Mg2Tm12V2Fe (I4/mmm)

The starting structure is that of Tm12Fe3In2 (I4/mmm), with the Fe on one of its sites replaced by V, and In replaced by Mg.

VASP relaxed the atoms and the lattice in PBE, with PBE PAW potentials (Mg, V_pv, Fe_pv, Tm_3), a 520 eV cutoff, Gaussian smearing of 0.1 eV and 4×4×4 k-points along the computed cell's own vectors. The spins are collinear and spin–orbit coupling is left out, so no moment has an orbital part. An atom's moment is the part within a sphere round it, so the atoms' moments needn't add up to the cell's.

Computing times, on virtual CPUs of a shared server
Method | k-points | Work | Runs | Total CPU time
PBE (VASP) | 4×4×4 | 1 cell of 17 atoms, relaxed | 4 | 5.2 h
A total includes any relaxation, mostly from another method's geometry, and further runs for band edges, spin states, other properties or references, whose cells and meshes can differ.

The 4f electrons of Tm are frozen in the core, as in Tm³⁺, so no computed moment includes theirs. By Hund's rules the free ion has 7 μB, from spin and orbit together, and a crystal's field can lower that. The PBE formation energy is against the pure elements, each relaxed by the same method, and has no fitted corrections. In a test on known compounds, such values lay typically 0.05 eV per atom from measured enthalpies, and over 0.18 in one case of ten.

The crystal is tetragonal (I4/mmm). Its 17-atom cell in POSCAR format:
Mg2Tm12V2Fe
1.0
-4.9709 4.9709 4.5623
4.9709 -4.9709 4.5623
4.9709 4.9709 -4.5623
Mg V Fe Tm
2 2 1 12
Direct
0 0.5 0.5
0.5 0 0.5
0.3737 0.3737 0
0.6263 0.6263 0
0 0 0
0.1864 0.4207 0.2343
0.8136 0.5793 0.7657
0.1864 0.9521 0.7657
0.9521 0.1864 0.7657
0.8136 0.0479 0.2343
0.0479 0.8136 0.2343
0.4207 0.1864 0.2343
0.5793 0.8136 0.7657
0.3056 0.3056 0.6112
0.6944 0.6944 0.3888
0.6944 0.3056 0
0.3056 0.6944 0

Spin moments in μB, without the 4f electrons of Tm, in the same order of atoms:
PBE: 0.00 0.00 0.34 0.34 0.16 −0.01 −0.01 −0.01 −0.01 −0.01 −0.01 −0.01 −0.01 −0.01 −0.01 −0.01 −0.01

Property | Method and value
Net spin moment of the 17-atom cell, without the 4f electrons of Tm | PBE gives 0.83 μB
Formation energy | PBE gives 0.087 eV/atom
Volume | PBE gives 26.53 Å³ per atom

In PBE the state given has parallel spins, and no gap or one of under 0.1 eV. Its spins started with sizes of 2.5 μB on V and 3 μB on Fe. The crystal was first relaxed from a start with parallel spins, and two other patterns of signs were then tried at that geometry. Both ended with much the same moments as the first. An order that wasn't tried may lie lower. The relaxation kept the symmetry of the atoms and their starting spins. Any distortions of under 0.02 Å were then averaged out.

As the formation energy is positive, the crystal is unstable against its elements in this method.